Crystal record: TaHf2S2Se4 (P3m1)

This crystal was built from TaSn2S2Se4 (P3m1; itself made from SnSe2 by substitution) by replacing Sn by Hf.

r2SCAN+rVV10: meta-GGA DFT (VASP), gave the structure
HSE06: hybrid DFT (VASP), at the r2SCAN+rVV10 geometry
rev-vdW-DF2: plane-wave DFT (VASP), relaxed for itself

Computing times, on virtual CPUs of a shared Intel Xeon server
Method | k-points | One run
r2SCAN+rVV10 (VASP) | 11×11×2 | 5.1 min on 2 CPUs
rev-vdW-DF2 (VASP) | 11×11×2 | 5.7 min on 1 CPU
TASK (VASP) | 11×11×2 | 5.1 min on 1 CPU
SCAN (VASP) | 11×11×2 | 12 min on 1 CPU
HSE06 (VASP) | 10×10×2 | 15 min on 16 CPUs
One run is the wall time to compute the 9-atom cell from scratch, at fixed geometry with those k-points, plus any analysis of its bands, orbitals and charges, which differs between methods. HSE06 (VASP) takes its exact exchange from every second k-point along each axis.

The formation energy's elemental references include the S8 molecule. HSE06 tends to make a metal's bands too wide and its moments too large, so a GGA is often nearer to measurement. The density of states is a broadened average over interpolated bands, and can be 20% or more from the value at the Fermi level itself.

The crystal is trigonal, P3m1 (No. 156), with a = 3.625 Å, c = 18.344 Å. Its sites are S 1b (1/3, 2/3, 0.4147), 1c (2/3, 1/3, 0.9186); Se 1c (2/3, 1/3, 0.2522), 1b (1/3, 2/3, 0.0845), 1c (2/3, 1/3, 0.5775), 1b (1/3, 2/3, 0.7528); Hf 1a (0, 0, 0.9955), 1a (0, 0, 0.6651); Ta 1a (0, 0, 0.3391).

Property | r2SCAN+rVV10 | HSE06 | rev-vdW-DF2
Formation energy (eV/atom) | −1.414 | n/a | −1.257
Volume per atom (Å³) | 23.20 | n/a | 22.79
Density of states at E_F (states/eV per atom) | 0.29 | 0.21 | 0.33

It has no band gap in r2SCAN+rVV10, and the states at the Fermi level are mainly Ta d. It has none in HSE06 either.